CaSiOSe2 (P212121)

CaSiOSe2 was built from SrGeOSe2 (P212121) by replacing Ge by Si, then replacing Sr by Ca.

How was it computed?
The geometry is from HSE06 (420 eV cutoff) under symmetry constraints. Values from r2SCAN, the machine-learned potential SevenNet-0 and PBEsol follow a separate relaxation.

Computing times, on virtual CPUs of a shared Intel Xeon server
Method | k-points | One run
HSE06 | 3×2×1 | 5.3 min on 2 CPUs
PBEsol | 4×3×2 | 2 min on 2 CPUs
r2SCAN | 4×3×2 | 2.9 min on 4 CPUs
r2SCANh | 4×3×2 | 2.5 min on 16 CPUs
SevenNet-0 | n/a | under 1 s on 1 CPU
One run is the wall time to compute the 20-atom cell from scratch, at fixed geometry with those k-points, plus any analysis of its bands, orbitals and charges, which differs between methods. Semilocal runs correct the energies, forces and stresses of HSE06 and r2SCANh for a coarse k-mesh, and a single run's time leaves them out.

The HSE06 k-mesh is coarse, which can put its gap about 0.1 eV off.

Where are the atoms?
data_CaSiOSe2
_symmetry_space_group_name_H-M 'P212121'
_symmetry_Int_Tables_number 19
_cell_length_a 4.583
_cell_length_b 8.052
_cell_length_c 12.191
_cell_angle_alpha 90
_cell_angle_beta 90
_cell_angle_gamma 90
loop_
_atom_site_label
_atom_site_fract_x
_atom_site_fract_y
_atom_site_fract_z
O1 0.0296 0.814 0.0298
Si1 0.2656 0.6653 0.0622
Se1 0.1121 0.2598 0.7318
Se2 0.095 0.4139 0.0265
Ca1 0.1065 0.0689 0.1396

Si has 2 O at 1.66 and 2 Se at 2.21 to 2.22 Å.

What does the calculation predict?
Band gap (eV): HSE06 gives 4.45, r2SCAN gives 3.79, PBEsol gives 3.10
Formation energy (eV/atom): HSE06 gives −1.877, r2SCAN gives −1.958, SevenNet-0 gives −1.734, PBEsol gives −1.768
Volume per atom (Å³): HSE06 gives 22.49, r2SCAN gives 22.15, SevenNet-0 gives 22.64, PBEsol gives 21.40
Bulk modulus (GPa): HSE06 gives 28, r2SCAN gives 31, SevenNet-0 gives 28, PBEsol gives 30
Harmonic-mean electron mass (m_e): r2SCAN gives 0.652
Shear modulus (GPa): HSE06 gives 23, r2SCAN gives 25, SevenNet-0 gives 18, PBEsol gives 23

In HSE06 the gap is direct.

What is known of its stability?
At 0 K, PBEsol finds no imaginary vibration at the zone centre.